Orthorhombic Ta3Cu2AuZn6 from first principles

This crystal was derived from TaCuZn2 (P4/mmm) by replacing 33.3% of the Cu by Au in an ordered pattern.

How was it computed?
The DFT code relaxed the cell in r2SCAN, with the DFT code's soft PAW datasets, plane waves to 500 eV, Gaussian smearing of 0.1 eV. A copy was also relaxed with the hybrid HSE06, the hybrid HSE12s+SOC and the machine-learned potential SevenNet-0.

Computing times, on virtual CPUs of a shared AMD EPYC server
Method | k-points | One run
r2SCAN | 8×8×5 | 2.1 min on 1 CPU
r2SCAN+rVV10 | 8×8×5 | 63 s on 1 CPU
HSE06 | 8×8×5 | 78 s on 12 CPUs
HSE12s+SOC | 8×8×5 | 8.3 min on 16 CPUs
SevenNet-0 | n/a | under 1 s on 1 CPU
One run is the wall time to compute the 12-atom cell from scratch, at fixed geometry with those k-points, plus any analysis of its bands, orbitals and charges, which differs between methods.

HSE06 tends to make a metal's bands too wide and its moments too large, so a GGA is often nearer to measurement. HSE12s+SOC tends to make a metal's bands too wide and its moments too large, so a GGA is often nearer to measurement. HSE12s is a refit of the screened hybrid HSE06, with more exact exchange of half the range. The density of states is a broadened average over interpolated bands, and can be 20% or more from the value at the Fermi level itself.

Where are the atoms?
Orthorhombic, Cmmm (No. 65), with a = 3.991 Å, b = 11.996 Å, c = 7.356 Å
Au 2d (0, 0, 1/2)
Cu 4j (0, 0.3304, 1/2)
Zn 4l (0, 1/2, 0.267), 8n (0, 0.1710, 0.272)
Ta 2a (0, 0, 0), 4i (0, 0.3331, 0)

What does the calculation predict?
Formation energy (eV/atom): r2SCAN gives −0.087, HSE06 gives −0.090, SevenNet-0 gives −0.127
Volume per atom (Å³): r2SCAN gives 14.67, HSE06 gives 15.03, HSE12s+SOC gives 15.12, SevenNet-0 gives 15.25
Bulk modulus (GPa): r2SCAN gives 152
Density of states within 0.4 eV of E_F (states/eV per atom): r2SCAN gives 0.34, HSE06 gives 0.30, HSE12s+SOC gives 0.30
Shear modulus (GPa): r2SCAN gives 63
Debye temperature from elasticity (K): r2SCAN gives 314

It has no band gap in r2SCAN. It has none in HSE06 or HSE12s+SOC either.

What is known of its stability?
At 0 K, PBEsol in a DFT program finds no imaginary vibration at the zone centre, though SevenNet-0 finds almost no stiffness against one strain.